Crystal record: GaSc5N6 (P-3m1)

GaSc5N6 was derived from YSc5N6 (P-3m1; itself made from ScN by substitution) by replacing Y by Ga.

We optimised the atoms and lattice with plane-wave LDA in Quantum ESPRESSO, keeping the symmetry. We then ran r2SCAN (VASP) and all-electron PBE (FLEUR) on the result. For comparison we relaxed it with the machine-learned potential MACE-MPA-0.

Computing times, on virtual CPUs of a shared server
Method | k-points | One run
LDA (Quantum ESPRESSO) | 11×11×2 | 2.6 min on 8 CPUs
PBE (FLEUR) | 11×11×2 | not given
r2SCAN (VASP) | 11×11×2 | not given
MACE-MPA-0 | n/a | under 1 s on 1 CPU
One run is the wall time to compute the 12-atom cell from scratch, at fixed geometry with those k-points, plus any analysis of its bands, orbitals and charges, which differs between methods.

The crystal is trigonal (P-3m1). Its primitive cell in extended XYZ format, in Å:
12
Lattice="3.1138 0 0 -1.5569 2.6966 0 0 0 15.0873" pbc="T T T"
N 1.557 0.899 1.282
N 0 1.798 13.806
N 0 0 11.243
N 1.557 0.899 8.707
N 0 1.798 6.38
N 0 0 3.845
Sc 0 1.798 2.563
Sc 0 0 0
Sc 1.557 0.899 12.524
Sc 0 1.798 9.956
Sc 1.557 0.899 5.131
Ga 0 0 7.544

Sc has 6 N at 2.19 to 2.21 Å; Ga has 6 N at 2.14 Å.

Property | Method and value
Band gap (eV) | LDA gives 0.13, r2SCAN gives 0.58, PBE gives 0.22
Formation energy (eV/atom) | LDA gives −2.017, MACE-MPA-0 gives −1.640
Volume per atom (Å³) | LDA gives 10.56, MACE-MPA-0 gives 11.17
Bulk modulus (GPa) | MACE-MPA-0 gives 199

At 0 K, MACE-MPA-0 finds no imaginary vibration in a supercell of 48 atoms.